Cs2AgAuO2 (C2/m)

This crystal was modelled from CsCuO (Cmcm) by replacing Cu by Au, then making a 1 + 1 superlattice of Au and Ag (001) planes.

The geometry is from r2SCAN (VASP, 520 eV cutoff) under symmetry constraints. Single-point runs followed with the hybrid HSE06@PBE (GPAW). Values from PBEsol (VASP) and the machine-learned potential SevenNet-0 follow a separate relaxation.

Computing times, on virtual CPUs of a shared server
Method | k-points | One run
r2SCAN (VASP) | 5×5×5 | not given
r2SCAN (GPAW) | 5×5×5 | 6.6 min on 6 CPUs
PBEsol (VASP) | 5×5×5 | not given
r2SCAN+D3(BJ) (VASP) | 5×5×5 | not given
HSE06@PBE (GPAW) | 3×3×3 | 2.1 min on 4 CPUs
SevenNet-0 | n/a | under 1 s on 1 CPU
One run is the wall time to compute the 6-atom cell from scratch, at fixed geometry with those k-points, plus any analysis of its bands, orbitals and charges, which differs between methods.

The HSE06@PBE k-mesh misses a band edge, which was reached by a step of 0.09 eV along the r2SCAN bands. In r2SCAN, the conduction edge lies off the points of symmetry and was only roughly located, which at times puts the electron mass 10% or more off.

The crystal is monoclinic (C2/m). Its primitive cell in extended XYZ format, in Å:
6
Lattice="-2.7841 5.0799 0 -0.3193 -0.175 5.6683 6.2795 0.1386 -0.3151" pbc="T T T"
O -0.344 3.114 4.319
O 3.52 1.929 1.034
Ag -1.392 2.54 0
Au -1.552 2.452 2.834
Cs 1.672 0.916 4.083
Cs 1.504 4.127 1.271

Cs has 3 O at 2.99 to 3.15 Å.

At 0 K, PBEsol finds no imaginary vibration at the zone centre.

Band gap (eV): r2SCAN gives 1.64, HSE06@PBE gives 2.45, PBEsol gives 1.46
Formation energy (eV/atom): r2SCAN gives −0.911, PBEsol gives −0.827, SevenNet-0 gives −0.846
Volume per atom (Å³): r2SCAN gives 30.39, PBEsol gives 29.64, SevenNet-0 gives 31.85
Bulk modulus (GPa): SevenNet-0 gives 16
Harmonic-mean electron mass (m_e): r2SCAN gives 0.943, PBEsol gives 1.148

In r2SCAN the gap is nearly direct; the valence edge is mainly Au d, Ag d and O p.